Relaxed structures: CuBr

Hydrostatic pressure was applied to CuBr. The atoms and the lattice relaxed at each pressure.

CuBr (Pa-3), relaxed in PBEsol (VASP):
{"group": "Pa-3", "cell": {"a": 6.775}, "sites": [["Br", "8c", 0.1619, 0.1619, 0.1619], ["Cu", "8c", 0.1158, 0.6158, 0.8842]]}

CuBr (Pa-3), at 2 GPa, relaxed in PBEsol (VASP):
{"group": "Pa-3", "cell": {"a": 6.709}, "sites": [["Br", "8c", 0.1611, 0.1611, 0.1611], ["Cu", "8c", 0.1155, 0.6155, 0.8845]]}

CuBr (Pa-3), at 4 GPa, relaxed in PBEsol (VASP):
{"group": "Pa-3", "cell": {"a": 6.652}, "sites": [["Br", "8c", 0.1606, 0.1606, 0.1606], ["Cu", "8c", 0.1155, 0.6155, 0.8845]]}

CuBr (Pa-3), at 6 GPa, relaxed in PBEsol (VASP):
{"group": "Pa-3", "cell": {"a": 6.602}, "sites": [["Br", "8c", 0.1601, 0.1601, 0.1601], ["Cu", "8c", 0.1154, 0.6154, 0.8846]]}
